Crystal record: Nb2WC2 (R3m)

Nb2WC2 was derived from Ti2WC2 (R3m; itself made from Ta2VC2 by substitution) by replacing Ti by Nb.

We optimised the atoms and lattice with plane-wave r2SCAN in our DFT code, keeping the symmetry. For comparison we relaxed it with PBEsol (our DFT code).

Computing times, on virtual CPUs of a shared AMD EPYC server
Method | k-points | One run
r2SCAN (our DFT code) | 14×14×14 | 1.9 min on 1 CPU
PBEsol (our DFT code) | 14×14×14 | 86 s on 1 CPU
OFR2 (VASP) | 14×14×14 | not given
r2SCAN+SOC (our DFT code) | 14×14×14 | 2.4 min on 2 CPUs
HSE06 (our DFT code) | 11×11×11 | 48 s on 8 CPUs
PBEsol+DMFT (w2dynamics) | 14×14×14 | not given
One run is the wall time to compute the 5-atom cell from scratch, at fixed geometry with those k-points, plus any analysis of its bands, orbitals and charges, which differs between methods. DMFT's k-points and times are for primitive cells, which can have fewer atoms, and one run covers its bands and all the iterations of its loop.

The formation energy's elemental references include diamond-cubic C. The plasma energy is the unscreened one, from the bands' slopes on the Fermi surface, which was sampled on a fine grid of its own, and not on the k-mesh. It is not the plasmon's energy, which is shifted by transitions between bands. Among metals that have been measured, Drude fits to optical data mostly come within 10% of such values for simple and noble metals. They are up to about 40% lower for transition metals and their compounds, and lower still for strongly correlated ones. The mean over directions is a root mean square. Spin-orbit coupling can matter with W: in tests on metals with 5d elements, it lowered the plasma energy by 5% typically and 17% at most. The resistivity is only the part that phonons cause in a perfect, ordered crystal, by the Boltzmann equation with harmonic phonons and no thermal expansion. In tests, half of 74 compounds measured 1.1 to 2 times r2SCAN's value, or 1.2 to 2.1 times PBEsol's, in part from their defects. A quarter measured more, carbides often several times as much, and a few about a third less than was computed. Spin-orbit coupling is left out, and can matter with W: in tests with Ta, W, Re, Ir and Pt, leaving it out put the resistivity 4 to 36% low. The mean over directions is the inverse of the mean conductivity, and is near a polycrystal's value.

The crystal is trigonal (R3m). Its primitive cell in POSCAR format:
Nb2WC2
1.0
-1.5572 2.6971 0
1.5572 2.6971 0
1.5572 -0.899 -7.4061
C Nb W
2 2 1
Direct
0.7903 0.6049 0.1854
0.2145 0.3927 0.8218
0.0005 0.9997 0.0008
0.4377 0.7812 0.6565
0.5571 0.2215 0.3356

Formation energy (eV/atom): r2SCAN gives −0.473, PBEsol gives −0.449
Volume per atom (Å³): r2SCAN gives 12.44, PBEsol gives 12.21
Resistivity from phonons at 300 K (mean over directions), in μΩ cm: r2SCAN gives 24.9, PBEsol gives 21.4
Drude plasma energy (mean over directions), in eV: r2SCAN gives 6.01, PBEsol gives 5.90

It has no band gap in r2SCAN, and the states at the Fermi level are mainly Nb d and W d. It has none in HSE06 either. Dynamical mean-field theory (PBEsol+DMFT in w2dynamics; U = 3 eV and J = 0.48 eV on Nb d) describes the paramagnet at 600 K. Such results depend on U and J. The paramagnet is a Fermi liquid. It has a mass enhancement of 1.0 and no large unscreened d moment.

At 0 K, r2SCAN finds no imaginary vibration in a supercell of 625 atoms.